Relaxed structures: InGa2Sb3

One point defect at a time was put into InGa2Sb3: In-on-Ga antisite (site 2 of 4); In vacancy (site 2 of 2); Sb vacancy (site 3 of 6). The perfect cell has 24 atoms. Its lattice was held, and the atoms relaxed.

InGa2Sb3 (P1), relaxed in PBEsol (VASP):
24
Lattice="2.5599 -4.4229 -7.2224 2.5599 4.4229 -7.2224 8.9269 -2.2114 7.2108" pbc="T T T"
In 6.801 0 -8.438
Sb 9.455 0 -7.619
Ga 2.56 0 -7.224
Sb 5.057 -4.423 -6.253
Sb 5.057 0 -6.253
In 9.804 -2.211 -5.985
Sb 12.441 -2.212 -5.089
Ga 5.496 -2.211 -4.81
Ga 5.496 2.212 -4.81
Sb 8.002 -2.211 -3.845
Sb 8.002 2.212 -3.845
Ga 12.756 0 -3.624
Sb 3.771 -2.212 -2.819
Sb 3.771 2.211 -2.819
Ga 8.557 -4.423 -2.435
Ga 8.557 0 -2.435
Sb 11.084 -4.423 -1.519
Sb 11.084 0 -1.519
In 4.241 0 -1.215
Sb 6.895 0 -0.396
Ga 0 0 -0.002
In 7.244 -2.211 1.237
Sb 9.881 -2.212 2.133
Ga 10.196 0 3.598

A neutral In-on-Ga antisite (site 2 of 4) in InGa2Sb3 (P1), 24-atom cell, relaxed in PBEsol (VASP):
24
Lattice="2.5599 -4.4229 -7.2224 2.5599 4.4229 -7.2224 8.9269 -2.2114 7.2108" pbc="T T T"
In 6.833 -0.023 -8.412
Sb 9.483 -0.007 -7.597
Sb 5.05 -4.425 -6.251
Sb 5.057 0.001 -6.255
In 9.81 -2.23 -5.992
Sb 12.437 -2.298 -5.144
Ga 5.54 -2.21 -4.828
Ga 5.496 2.21 -4.813
Sb 8.029 -2.213 -3.85
Sb 7.998 2.214 -3.843
Ga 12.756 -4.421 -3.615
In 12.754 0.001 -3.622
Sb 3.901 -2.225 -2.785
Sb 3.769 2.219 -2.824
Ga 8.555 -4.423 -2.432
Ga 8.516 0.002 -2.427
Sb 11.08 -4.423 -1.518
Sb 11.004 0 -1.448
In 4.214 0.018 -1.216
Sb 6.85 0.01 -0.406
Ga 11.486 -2.21 -0.015
Ga 0.002 -0.002 -0.007
In 7.216 -2.189 1.223
Sb 9.857 -2.124 2.078

A neutral In vacancy (site 2 of 2) in InGa2Sb3 (P1), 24-atom cell, relaxed in PBEsol (VASP):
23
Lattice="2.5599 -4.4229 -7.2224 2.5599 4.4229 -7.2224 8.9269 -2.2114 7.2108" pbc="T T T"
Sb 6.283 -2.148 -10.08
In 6.968 -0.058 -8.33
Sb 9.612 -0.477 -7.319
Ga 13.987 -2.203 -7.224
Sb 5.034 -4.394 -6.266
Sb 5.059 -0.017 -6.241
Sb 12.095 -2.168 -5.287
Ga 5.597 -2.22 -4.763
Ga 5.514 2.226 -4.818
Sb 8.161 -2.225 -3.972
Sb 8.034 2.212 -3.868
Ga 12.652 -4.337 -3.731
Ga 12.762 -0.078 -3.677
Sb 3.84 -2.254 -2.758
Ga 8.461 -4.408 -2.376
Ga 8.472 -0.029 -2.4
Sb 11.05 -4.426 -1.558
Sb 11.064 0.017 -1.555
In 4.325 0.06 -1.202
Sb 6.97 0.404 -0.181
Ga 11.486 -2.207 -0.048
In 7.21 -2.222 1.078
Sb 9.865 -2.219 2.111

A neutral Sb vacancy (site 3 of 6) in InGa2Sb3 (P1), 24-atom cell, relaxed in PBEsol (VASP):
23
Lattice="2.5599 -4.4229 -7.2224 2.5599 4.4229 -7.2224 8.9269 -2.2114 7.2108" pbc="T T T"
Ga 3.891 2.149 -10.79
Sb 6.32 -2.033 -9.913
In 7.46 -0.099 -7.975
Ga 14.022 -2.22 -7.213
Ga 2.597 0.026 -7.21
Sb 5.045 -4.417 -6.254
In 9.513 -1.784 -6.303
Sb 5.121 -0.013 -6.222
Sb 12.225 -2.118 -5.21
Ga 5.396 -2.225 -4.716
Ga 5.411 2.218 -4.743
Sb 7.958 -2.115 -3.883
Sb 7.983 2.153 -3.898
Ga 12.699 -4.356 -3.72
Ga 8.8 -4.403 -2.848
Sb 3.834 -2.445 -2.601
Ga 8.476 0.021 -2.315
Sb 11.106 -4.411 -1.522
Sb 11.06 0.005 -1.519
In 4.226 0 -1.28
Sb 6.849 -0.004 -0.239
In 7.146 -2.615 0.99
Sb 9.854 -2.274 2.124
